Relaxed structures: CdMgZn3O5

A uniaxial stress strained CdMgZn3O5 along [010]. Positive strain is tensile. Indices refer to the conventional cell of the ordered crystal (P1). On the tetragonal axes of the simpler crystal in which Mg and Zn aren't told apart, [010] is of the type <111>. The atoms and the rest of the lattice relaxed, so that the only stress is the imposed one.

CdMgZn3O5 (P1), relaxed in HSE06 (VASP):
10
Lattice="-5.7149 -0.0012 -0.0008 3.7917 4.2776 0.0007 0.9623 -2.1377 -5.2175" pbc="T T T"
Zn 0.916 1.7 -4.714
O -1.835 -0.935 -4.312
Zn 0.021 -1.28 -3.687
O 0.789 0.479 -3.151
Cd -2.857 -0.008 -2.61
O -1.854 1.866 -2.056
Zn -0.025 1.287 -1.525
O 0.982 2.883 -0.913
Mg -2.831 2.574 -0.507
O -1.931 4.264 -0.004

CdMgZn3O5 (P1), -2.4% uniaxial strain along [010], relaxed in HSE06 (VASP):
10
Lattice="-5.5773 0.0442 -0.0578 3.6652 4.2876 0.0594 0.9025 -2.191 -5.2606" pbc="T T T"
Zn 0.838 1.683 -4.725
O -1.835 -0.943 -4.375
Zn 0.001 -1.312 -3.724
O 0.725 0.461 -3.166
Cd -2.799 -0.002 -2.65
O -1.852 1.895 -2.091
Zn -0.045 1.287 -1.529
O 0.912 2.901 -0.898
Mg -2.784 2.616 -0.527
O 3.65 4.275 0.049

CdMgZn3O5 (P1), -2.4% uniaxial strain along [010], relaxed in PBEsol (VASP):
10
Lattice="-5.5554 0.0463 -0.0586 3.649 4.2723 0.0604 0.899 -2.185 -5.2427" pbc="T T T"
Zn 0.832 1.679 -4.707
O -1.822 -0.949 -4.359
Zn 0.008 -1.31 -3.712
O 0.713 0.461 -3.157
Cd -2.791 -0.004 -2.641
O -1.84 1.892 -2.09
Zn -0.046 1.28 -1.525
O 0.898 2.888 -0.889
Mg -2.773 2.61 -0.523
O -0.011 -0.003 -0.01

CdMgZn3O5 (P1), -2.4% uniaxial strain along [010], relaxed in r2SCAN (VASP):
10
Lattice="-5.5532 0.0518 -0.0644 3.6433 4.2732 0.0668 0.8953 -2.1913 -5.2504" pbc="T T T"
Zn 0.824 1.676 -4.714
O -1.825 -0.948 -4.376
Zn 0.003 -1.312 -3.719
O 0.704 0.461 -3.16
Cd -2.791 -0.003 -2.648
O -1.844 1.902 -2.089
Zn -0.049 1.281 -1.524
O 0.901 2.886 -0.883
Mg -2.774 2.614 -0.526
O 3.628 4.263 0.057

CdMgZn3O5 (P1), -1.2% uniaxial strain along [010], relaxed in HSE06 (VASP):
10
Lattice="-5.6465 0.0204 -0.028 3.73 4.2829 0.0282 0.9338 -2.1628 -5.2386" pbc="T T T"
Zn 0.879 1.692 -4.72
O -1.834 -0.939 -4.343
Zn 0.012 -1.295 -3.705
O 0.759 0.471 -3.159
Cd -2.827 -0.005 -2.629
O -1.852 1.881 -2.073
Zn -0.033 1.287 -1.527
O 0.949 2.892 -0.906
Mg -2.807 2.594 -0.517
O 3.718 4.271 0.021

CdMgZn3O5 (P1), -1.2% uniaxial strain along [010], relaxed in PBEsol (VASP):
10
Lattice="-5.6243 0.0214 -0.027 3.7145 4.2677 0.0279 0.9314 -2.1561 -5.2197" pbc="T T T"
Zn 0.875 1.689 -4.702
O -1.82 -0.945 -4.325
Zn 0.019 -1.293 -3.691
O 0.747 0.471 -3.15
Cd -2.819 -0.007 -2.62
O -1.839 1.876 -2.071
Zn -0.034 1.281 -1.523
O 0.936 2.88 -0.898
Mg -2.795 2.588 -0.512
O -0.007 -0.003 -0.007

CdMgZn3O5 (P1), -1.2% uniaxial strain along [010], relaxed in r2SCAN (VASP):
10
Lattice="-5.622 0.0273 -0.0331 3.7085 4.269 0.0339 0.9276 -2.1622 -5.226" pbc="T T T"
Zn 0.868 1.688 -4.71
O -1.821 -0.943 -4.341
Zn 0.016 -1.295 -3.696
O 0.739 0.473 -3.153
Cd -2.82 -0.006 -2.625
O -1.843 1.887 -2.069
Zn -0.038 1.281 -1.522
O 0.939 2.876 -0.892
Mg -2.796 2.592 -0.515
O 3.697 4.259 0.027

CdMgZn3O5 (P1), +1.2% uniaxial strain along [010], relaxed in HSE06 (VASP):
10
Lattice="-5.7836 -0.0209 0.0243 3.8518 4.2713 -0.024 0.9892 -2.1149 -5.1962" pbc="T T T"
Zn 0.95 1.707 -4.707
O -1.837 -0.933 -4.282
Zn 0.029 -1.266 -3.669
O 0.818 0.486 -3.142
Cd -2.888 -0.011 -2.592
O -1.859 1.851 -2.039
Zn -0.018 1.287 -1.523
O 1.014 2.874 -0.918
Mg -2.857 2.555 -0.498
O -1.935 4.238 0

CdMgZn3O5 (P1), +1.2% uniaxial strain along [010], relaxed in PBEsol (VASP):
10
Lattice="-5.7609 -0.0201 0.026 3.8362 4.2548 -0.025 0.9872 -2.1073 -5.1754" pbc="T T T"
O -0.936 2.124 -5.174
Zn 0.945 1.703 -4.688
O -1.821 -0.939 -4.262
Zn 0.035 -1.264 -3.654
O 0.807 0.486 -3.131
Cd -2.881 -0.013 -2.583
O -1.844 1.845 -2.035
Zn -0.018 1.282 -1.517
O 1.002 2.861 -0.908
Mg -2.845 2.548 -0.494

CdMgZn3O5 (P1), +1.2% uniaxial strain along [010], relaxed in r2SCAN (VASP):
10
Lattice="-5.7585 -0.0134 0.0219 3.8296 4.2557 -0.0207 0.9856 -2.113 -5.1829" pbc="T T T"
Zn 0.94 1.702 -4.696
O -1.822 -0.937 -4.277
Zn 0.034 -1.266 -3.66
O 0.8 0.488 -3.136
Cd -2.881 -0.011 -2.588
O -1.849 1.857 -2.033
Zn -0.022 1.281 -1.518
O 1.005 2.858 -0.904
Mg -2.845 2.553 -0.495
O -1.931 4.233 0.001

CdMgZn3O5 (P1), +2.4% uniaxial strain along [010], relaxed in HSE06 (VASP):
10
Lattice="-5.8522 -0.0385 0.0472 3.91 4.2645 -0.0459 1.0146 -2.0945 -5.1754" pbc="T T T"
O -0.927 2.118 -5.171
Zn 0.981 1.711 -4.699
O -1.841 -0.931 -4.252
Zn 0.035 -1.254 -3.652
O 0.846 0.491 -3.132
Cd -2.921 -0.013 -2.576
O -1.864 1.836 -2.021
Zn -0.011 1.286 -1.52
O 1.043 2.864 -0.921
Mg -2.883 2.537 -0.49

CdMgZn3O5 (P1), +2.4% uniaxial strain along [010], relaxed in PBEsol (VASP):
10
Lattice="-5.8292 -0.0387 0.0502 3.8949 4.2476 -0.048 1.0133 -2.0859 -5.1533" pbc="T T T"
O -0.914 2.119 -5.147
Zn 0.977 1.708 -4.68
O -1.824 -0.938 -4.23
Zn 0.042 -1.25 -3.636
O 0.835 0.492 -3.121
Cd -2.913 -0.016 -2.566
O -1.849 1.829 -2.016
Zn -0.012 1.282 -1.514
O 1.032 2.85 -0.911
Mg -2.871 2.529 -0.485

CdMgZn3O5 (P1), +2.4% uniaxial strain along [010], relaxed in r2SCAN (VASP):
10
Lattice="-5.8267 -0.0337 0.0453 3.8896 4.2481 -0.0434 1.0104 -2.0904 -5.1633" pbc="T T T"
O -0.925 2.115 -5.158
Zn 0.969 1.704 -4.689
O -1.826 -0.936 -4.249
Zn 0.037 -1.254 -3.644
O 0.827 0.492 -3.127
Cd -2.913 -0.014 -2.573
O -1.852 1.84 -2.015
Zn -0.012 1.283 -1.516
O 1.037 2.848 -0.907
Mg -2.87 2.533 -0.487

CdMgZn3O5 (P1), +2.4% uniaxial strain along [010], other dimensions held, relaxed in HSE06 (VASP):
10
Lattice="-5.8522 -0.0012 -0.0009 3.8828 4.2777 0.0008 0.9854 -2.1378 -5.2176" pbc="T T T"
O -0.982 2.125 -5.215
Zn 0.932 1.703 -4.72
O -1.87 -0.94 -4.303
Zn 0.012 -1.277 -3.689
O 0.818 0.476 -3.148
Cd -2.944 -0.002 -2.62
O -1.889 1.856 -2.051
Zn -0.032 1.293 -1.529
O 1.015 2.882 -0.911
Mg -2.905 2.576 -0.511

CdMgZn3O5 (P1), +2.4% uniaxial strain along [010], other dimensions held, relaxed in PBEsol (VASP):
10
Lattice="-5.8292 -0.0001 0.0002 3.8667 4.2615 0.0003 0.9829 -2.1306 -5.1975" pbc="T T T"
O -0.971 2.126 -5.193
Zn 0.926 1.7 -4.703
O -1.855 -0.947 -4.285
Zn 0.017 -1.275 -3.675
O 0.806 0.476 -3.137
Cd -2.937 -0.005 -2.612
O -1.875 1.85 -2.047
Zn -0.034 1.29 -1.523
O 1.003 2.869 -0.902
Mg -2.893 2.569 -0.508

CdMgZn3O5 (P1), +2.4% uniaxial strain along [010], other dimensions held, relaxed in r2SCAN (VASP):
10
Lattice="-5.8268 0.0068 -0.0048 3.86 4.2627 0.0055 0.9805 -2.1369 -5.2039" pbc="T T T"
O -0.983 2.122 -5.2
Zn 0.917 1.696 -4.709
O -1.857 -0.946 -4.301
Zn 0.012 -1.278 -3.679
O 0.798 0.476 -3.14
Cd -2.936 -0.002 -2.617
O -1.878 1.862 -2.044
Zn -0.035 1.292 -1.524
O 1.008 2.868 -0.896
Mg -2.892 2.575 -0.509
